Relaxed structures: In3GaAs4

In In3GaAs4, one Ga atom in 4 was replaced by B, Al or Ge. All runs used one cell of 32 atoms, in which the atoms and the lattice relaxed.

In3GaAs4 (Amm2), relaxed in r2SCAN+D3(BJ)-ATM:
{"group": "Amm2", "cell": {"a": 4.222, "b": 16.872, "c": 11.977}, "sites": [["As", "2a", 0, 0, 0.0177], ["As", "2a", 0, 0, 0.4923], ["As", "4d", 0, 0.2441, 0.005], ["As", "4e", 0.5, 0.1219, 0.7523], ["As", "4e", 0.5, 0.1279, 0.2379], ["Ga", "4d", 0, 0.1253, 0.1256], ["In", "2b", 0.5, 0, 0.3632], ["In", "2b", 0.5, 0, 0.887], ["In", "4d", 0, 0.1246, 0.6241], ["In", "4e", 0.5, 0.2494, 0.875]]}

In3GaAs4 (Amm2), relaxed in HISS:
{"group": "Amm2", "cell": {"a": 4.207, "b": 16.831, "c": 11.951}, "sites": [["As", "2a", 0, 0, 0.0166], ["As", "2a", 0, 0, 0.4929], ["As", "4d", 0, 0.2444, 0.0048], ["As", "4e", 0.5, 0.1221, 0.7522], ["As", "4e", 0.5, 0.1277, 0.2386], ["Ga", "4d", 0, 0.1252, 0.1254], ["In", "2b", 0.5, 0, 0.364], ["In", "2b", 0.5, 0, 0.8861], ["In", "4d", 0, 0.1247, 0.6242], ["In", "4e", 0.5, 0.2494, 0.8749]]}

B substituting for Ga in In3GaAs4 (Amm2), 1 in 4, relaxed in r2SCAN:
32
Lattice="8.3968 0 0 -4.1984 -8.3737 -5.9746 4.1984 8.3728 -5.9733" pbc="T T T"
As 4.198 0.022 -11.722
As 0 -0.234 -11.572
B 0 -2.094 -10.452
Ga 4.198 2.121 -10.424
Ga 8.397 2.064 -10.433
As 1.874 -2.135 -9.263
As 6.522 -2.135 -9.263
As 2.109 2.185 -9.072
As 6.288 2.185 -9.072
In 2.055 -0.033 -7.67
In 6.342 -0.033 -7.67
In -2.05 -4.161 -7.54
In 2.05 -4.161 -7.54
In 2.147 4.246 -7.396
In 6.25 4.246 -7.396
As 4.198 -0.006 -6.144
As 8.397 0.005 -6.064
As 4.198 -4.308 -6.002
As 0 -4.28 -5.916
As 8.397 4.27 -5.899
As 4.198 4.507 -5.721
In 0 -2.084 -4.488
In 4.198 -2.106 -4.535
In 4.198 2.101 -4.495
In 8.397 2.074 -4.463
Ga 8.397 6.281 -4.504
As 2.112 -2.04 -2.967
As 6.285 -2.04 -2.967
As 2.099 1.997 -2.931
As 6.297 1.997 -2.931
In 2.061 -0.047 -1.288
In 6.336 -0.047 -1.288

B substituting for Ga in In3GaAs4 (Amm2), 1 in 4, relaxed in PBEsol:
32
Lattice="8.3678 0 0 -4.1839 -8.3523 -5.9514 4.1839 8.3513 -5.95" pbc="T T T"
As 4.184 0.025 -11.672
As 0 -0.243 -11.515
B 0 -2.091 -10.408
Ga 4.184 2.119 -10.379
Ga 8.368 2.06 -10.395
As 1.857 -2.13 -9.239
As 6.511 -2.13 -9.239
As 2.1 2.184 -9.033
As 6.268 2.184 -9.033
In 2.044 -0.036 -7.649
In 6.323 -0.036 -7.649
In -2.039 -4.144 -7.518
In 2.039 -4.144 -7.518
In 2.143 4.235 -7.362
In 6.225 4.235 -7.362
As 4.184 -0.008 -6.13
As 4.184 -4.296 -5.989
As 8.368 0.007 -6.039
As 0 -4.265 -5.892
As 8.368 4.256 -5.873
As 4.184 4.499 -5.687
In 0 -2.076 -4.469
In 4.184 -2.102 -4.526
In 4.184 2.091 -4.483
Ga 8.368 6.264 -4.482
In 8.368 2.067 -4.443
As 2.107 -2.035 -2.954
As 6.26 -2.035 -2.954
As 2.095 1.989 -2.914
As 6.273 1.989 -2.914
In 2.051 -0.049 -1.276
In 6.317 -0.049 -1.276

B substituting for Ga in In3GaAs4 (Amm2), 1 in 4, relaxed in r2SCAN+D3(BJ)-ATM:
32
Lattice="8.3624 0 0 -4.1812 -8.3405 -5.953 4.1812 8.3397 -5.9518" pbc="T T T"
As 4.181 0.022 -11.676
As 0 -0.232 -11.528
B 0 -2.087 -10.414
Ga 4.181 2.113 -10.386
Ga 8.362 2.056 -10.396
As 1.868 -2.127 -9.231
As 6.494 -2.127 -9.231
As 2.099 2.178 -9.041
As 6.263 2.178 -9.041
In 2.047 -0.033 -7.645
In 6.316 -0.033 -7.645
In -2.042 -4.143 -7.514
In 2.042 -4.143 -7.514
In 2.139 4.227 -7.369
In 6.224 4.227 -7.369
As 4.181 -0.007 -6.125
As 4.181 -4.292 -5.981
As 8.362 0.006 -6.043
As 0 -4.263 -5.894
As 8.362 4.254 -5.878
As 4.181 4.487 -5.7
In 0 -2.075 -4.472
In 4.181 -2.098 -4.519
In 4.181 2.091 -4.482
Ga 8.362 6.255 -4.484
In 8.362 2.066 -4.447
As 2.104 -2.031 -2.955
As 6.259 -2.031 -2.955
As 2.092 1.988 -2.919
As 6.27 1.988 -2.919
In 2.052 -0.045 -1.28
In 6.31 -0.045 -1.28

B substituting for Ga in In3GaAs4 (Amm2), 1 in 4, relaxed in HISS:
32
Lattice="8.3294 0 0 -4.1647 -8.3183 -5.9389 4.1647 8.3181 -5.9386" pbc="T T T"
As 4.165 0.02 -11.662
As 0 -0.232 -11.514
B 0 -2.079 -10.391
Ga 8.329 2.049 -10.373
Ga 4.165 2.105 -10.366
As 1.86 -2.118 -9.201
As 6.47 -2.118 -9.201
As 2.092 2.167 -9.013
As 6.237 2.167 -9.013
In 2.04 -0.032 -7.617
In 6.289 -0.032 -7.617
In -2.035 -4.135 -7.495
In 2.035 -4.135 -7.495
In 2.128 4.217 -7.354
In 6.202 4.217 -7.354
As 4.165 -0.004 -6.1
As 4.165 -4.273 -5.966
As 8.329 0.005 -6.024
As 0 -4.248 -5.885
As 8.329 4.241 -5.866
As 4.165 4.475 -5.691
In 0 -2.071 -4.463
In 4.165 -2.091 -4.504
In 4.165 2.092 -4.466
Ga 8.329 6.241 -4.477
In 8.329 2.062 -4.441
As 2.093 -2.03 -2.949
As 6.237 -2.03 -2.949
As 2.081 1.987 -2.915
As 6.249 1.987 -2.915
In 2.045 -0.046 -1.289
In 6.284 -0.046 -1.289

Al substituting for Ga in In3GaAs4 (Amm2), 1 in 4, relaxed in r2SCAN:
32
Lattice="8.4782 0 0 -4.2391 -8.4696 -6.009 4.2391 8.4691 -6.0082" pbc="T T T"
As 0 -0.002 -11.801
As 4.239 0 -11.808
Al 0 -2.123 -10.506
Ga 4.239 -2.122 -10.508
Ga 4.239 2.122 -10.509
As 2.118 -2.168 -9.162
As 6.36 -2.168 -9.162
As 2.119 2.165 -9.157
As 6.359 2.165 -9.157
In 2.121 -0.003 -7.652
In 6.357 -0.003 -7.652
In -2.121 -4.245 -7.512
In 2.121 -4.245 -7.512
In 6.358 4.243 -7.51
In 10.599 4.243 -7.51
As 0 -0.001 -6.101
As 4.239 0 -6.099
As 0 -4.333 -5.95
As 4.239 -4.331 -5.947
As 4.239 4.338 -5.945
As 8.478 4.333 -5.947
Ga 4.239 -6.345 -4.502
In 0 -2.112 -4.517
In 4.239 -2.11 -4.514
In 4.239 2.111 -4.519
In 8.478 2.11 -4.517
As 2.119 -2.066 -2.976
As 6.36 -2.066 -2.976
As 2.12 2.065 -2.978
As 6.358 2.065 -2.978
In 2.117 0.001 -1.359
In 6.361 0.001 -1.359

Al substituting for Ga in In3GaAs4 (Amm2), 1 in 4, relaxed in PBEsol:
32
Lattice="8.4544 0 0 -4.2272 -8.4513 -5.9895 4.2272 8.4506 -5.9885" pbc="T T T"
As 4.227 0 -11.769
As 8.454 0.001 -11.762
Al 0 -2.119 -10.471
Ga 4.227 -2.118 -10.474
Ga 4.227 2.119 -10.474
As 2.115 -2.164 -9.13
As 6.339 -2.164 -9.13
As 2.113 2.16 -9.127
As 6.341 2.16 -9.127
In 2.115 -0.003 -7.629
In 6.34 -0.003 -7.629
In -2.115 -4.234 -7.488
In 2.115 -4.234 -7.488
In 6.34 4.231 -7.487
In 10.568 4.231 -7.487
As 0 -0.002 -6.082
As 4.227 0 -6.08
As 0 -4.321 -5.931
As 4.227 -4.318 -5.928
As 4.227 4.323 -5.928
As 8.454 4.321 -5.928
Ga 4.227 -6.328 -4.486
In 0 -2.107 -4.504
In 4.227 -2.104 -4.501
In 4.227 2.106 -4.504
In 8.454 2.104 -4.504
As 2.113 -2.062 -2.964
As 6.342 -2.062 -2.964
As 2.114 2.061 -2.966
As 6.341 2.061 -2.966
In 2.111 0.001 -1.354
In 6.343 0.001 -1.354

Al substituting for Ga in In3GaAs4 (Amm2), 1 in 4, relaxed in r2SCAN+D3(BJ)-ATM:
32
Lattice="8.4448 0 0 -4.2224 -8.4367 -5.9861 4.2224 8.4361 -5.9853" pbc="T T T"
As 0 -0.001 -11.753
As 4.222 0 -11.76
Al 0 -2.115 -10.466
Ga 4.222 -2.114 -10.467
Ga 4.222 2.115 -10.469
As 2.11 -2.161 -9.128
As 6.335 -2.161 -9.128
As 2.111 2.157 -9.123
As 6.334 2.157 -9.123
In 2.113 -0.003 -7.625
In 6.332 -0.003 -7.625
In -2.113 -4.227 -7.483
In 2.113 -4.227 -7.483
In 6.333 4.225 -7.482
In 10.557 4.225 -7.482
As 0 -0.001 -6.08
As 4.222 0 -6.078
As 0 -4.317 -5.927
As 4.222 -4.314 -5.924
As 4.222 4.321 -5.923
As 8.445 4.316 -5.925
Ga 4.222 -6.319 -4.484
In 0 -2.103 -4.5
In 4.222 -2.101 -4.497
In 4.222 2.103 -4.502
In 8.445 2.101 -4.501
As 2.11 -2.057 -2.963
As 6.335 -2.057 -2.963
As 2.111 2.056 -2.965
As 6.333 2.056 -2.965
In 2.109 0.001 -1.351
In 6.336 0.001 -1.351

Al substituting for Ga in In3GaAs4 (Amm2), 1 in 4, relaxed in HISS:
32
Lattice="8.4168 0 0 -4.2084 -8.4166 -5.974 4.2084 8.4159 -5.9731" pbc="T T T"
As 4.208 0 -11.749
As 8.417 0.001 -11.744
Al 0 -2.109 -10.447
Ga 4.208 -2.108 -10.447
Ga 4.208 2.108 -10.449
As 2.106 -2.151 -9.1
As 6.311 -2.151 -9.1
As 2.104 2.148 -9.097
As 6.313 2.148 -9.097
In 2.106 -0.002 -7.599
In 6.311 -0.002 -7.599
In -2.106 -4.218 -7.468
In 2.106 -4.218 -7.468
In 6.312 4.216 -7.468
In 10.521 4.216 -7.468
As 0 -0.001 -6.06
As 4.208 0 -6.058
As 0 -4.302 -5.918
As 4.208 -4.3 -5.914
As 4.208 4.303 -5.916
As 8.417 4.302 -5.916
Ga 4.208 -6.305 -4.476
In 0 -2.1 -4.49
In 4.208 -2.098 -4.488
In 4.208 2.099 -4.491
In 8.417 2.098 -4.49
As 2.103 -2.056 -2.959
As 6.313 -2.056 -2.959
As 2.104 2.056 -2.961
As 6.313 2.056 -2.961
In 2.102 0.001 -1.36
In 6.314 0.001 -1.36

Ge substituting for Ga in In3GaAs4 (Amm2), 1 in 4, relaxed in r2SCAN:
32
Lattice="8.5392 0 0 -4.2696 -8.4852 -6.0087 4.2696 8.4884 -6.0133" pbc="T T T"
As 4.27 0.006 -11.823
As 8.539 0.008 -11.825
Ge 0 -2.121 -10.463
Ga 8.539 2.132 -10.495
As 2.188 -2.17 -9.151
As 6.351 -2.17 -9.151
As 2.141 2.171 -9.162
As 6.398 2.171 -9.162
In 2.143 0.012 -7.647
In 6.397 0.012 -7.647
In -2.143 -4.265 -7.503
In 2.143 -4.265 -7.503
In 6.414 4.263 -7.521
In 10.664 4.263 -7.521
As 0 -0.001 -6.115
As 4.27 0.01 -6.096
As 0 -4.341 -5.959
As 4.27 4.344 -5.956
As 8.539 4.344 -5.959
As 4.27 -4.348 -5.942
Ga 0 -6.358 -4.504
In 0 -2.114 -4.525
In 4.27 -2.113 -4.522
In 4.27 2.116 -4.499
In 8.539 2.116 -4.528
Ga 8.539 6.366 -4.517
As 2.133 -2.071 -2.99
As 6.406 -2.071 -2.99
As 2.126 2.071 -2.982
As 6.414 2.071 -2.982
In 2.145 -0.008 -1.369
In 6.394 -0.008 -1.369

Ge substituting for Ga in In3GaAs4 (Amm2), 1 in 4, relaxed in PBEsol:
32
Lattice="8.5134 0 0 -4.2567 -8.4587 -5.985 4.2567 8.4613 -5.9887" pbc="T T T"
As 4.257 0.008 -11.772
As 8.513 0.007 -11.775
Ge 0 -2.116 -10.424
Ga 8.513 2.128 -10.449
As 2.173 -2.164 -9.116
As 6.34 -2.164 -9.116
As 2.135 2.168 -9.124
As 6.379 2.168 -9.124
In 2.133 0.014 -7.619
In 6.381 0.014 -7.619
In -2.133 -4.251 -7.474
In 2.133 -4.251 -7.474
In 6.395 4.25 -7.489
In 10.632 4.25 -7.489
As 0 -0.001 -6.09
As 4.257 0.008 -6.078
As 0 -4.324 -5.934
As 4.257 -4.332 -5.924
As 4.257 4.325 -5.932
As 8.513 4.326 -5.934
Ga 0 -6.334 -4.482
In 0 -2.106 -4.507
In 4.257 -2.107 -4.507
In 4.257 2.104 -4.479
In 8.513 2.107 -4.508
Ga 8.513 6.345 -4.5
As 2.127 -2.064 -2.979
As 6.386 -2.064 -2.979
As 2.119 2.061 -2.968
As 6.395 2.061 -2.968
In 2.14 -0.011 -1.359
In 6.374 -0.011 -1.359

Ge substituting for Ga in In3GaAs4 (Amm2), 1 in 4, relaxed in r2SCAN+D3(BJ)-ATM:
32
Lattice="8.5068 0 0 -4.2534 -8.4513 -5.9837 4.2534 8.4545 -5.9883" pbc="T T T"
As 4.253 0.007 -11.771
As 8.507 0.007 -11.771
Ge 0 -2.113 -10.416
Ga 8.507 2.124 -10.449
As 2.18 -2.163 -9.115
As 6.326 -2.163 -9.115
As 2.133 2.164 -9.125
As 6.373 2.164 -9.125
In 2.135 0.012 -7.618
In 6.372 0.012 -7.618
In -2.135 -4.246 -7.472
In 2.135 -4.246 -7.472
In 6.389 4.245 -7.489
In 10.625 4.245 -7.489
As 0 -0.001 -6.092
As 4.253 0.01 -6.073
As 0 -4.323 -5.935
As 4.253 -4.331 -5.916
As 4.253 4.327 -5.93
As 8.507 4.327 -5.935
Ga 0 -6.331 -4.485
In 0 -2.105 -4.508
In 4.253 -2.104 -4.503
In 4.253 2.108 -4.479
In 8.507 2.106 -4.51
Ga 8.507 6.34 -4.5
As 2.124 -2.062 -2.977
As 6.383 -2.062 -2.977
As 2.117 2.061 -2.969
As 6.39 2.061 -2.969
In 2.136 -0.008 -1.36
In 6.37 -0.008 -1.36
